Relaxed structures: Ti2TaNbRu4

In Ti2TaNbRu4, every Nb atom was replaced by Al, Mo or W. Each began in the structure of Ti2TaNbRu4, and the atoms and the lattice relaxed within its symmetry.

Ti2TaAlRu4 (P4/mmm), relaxed in PBE (VASP):
{"group": "P4/mmm", "cell": {"a": 4.374, "c": 6.154}, "sites": [["Al", "1d", 0.5, 0.5, 0.5], ["Ru", "4i", 0, 0.5, 0.251], ["Ta", "1c", 0.5, 0.5, 0], ["Ti", "1a", 0, 0, 0], ["Ti", "1b", 0, 0, 0.5]]}

Ti2TaMoRu4 (P4/mmm), relaxed in PBE (VASP):
{"group": "P4/mmm", "cell": {"a": 4.354, "c": 6.373}, "sites": [["Mo", "1d", 0.5, 0.5, 0.5], ["Ru", "4i", 0, 0.5, 0.2438], ["Ta", "1c", 0.5, 0.5, 0], ["Ti", "1a", 0, 0, 0], ["Ti", "1b", 0, 0, 0.5]]}

Ti2TaWRu4 (P4/mmm), unstable to distortion according to a learned potential, relaxed in PBE (VASP):
{"group": "P4/mmm", "cell": {"a": 4.442, "c": 6.135}, "sites": [["Ru", "4i", 0, 0.5, 0.2505], ["Ta", "1c", 0.5, 0.5, 0], ["Ti", "1a", 0, 0, 0], ["Ti", "1b", 0, 0, 0.5], ["W", "1d", 0.5, 0.5, 0.5]]}
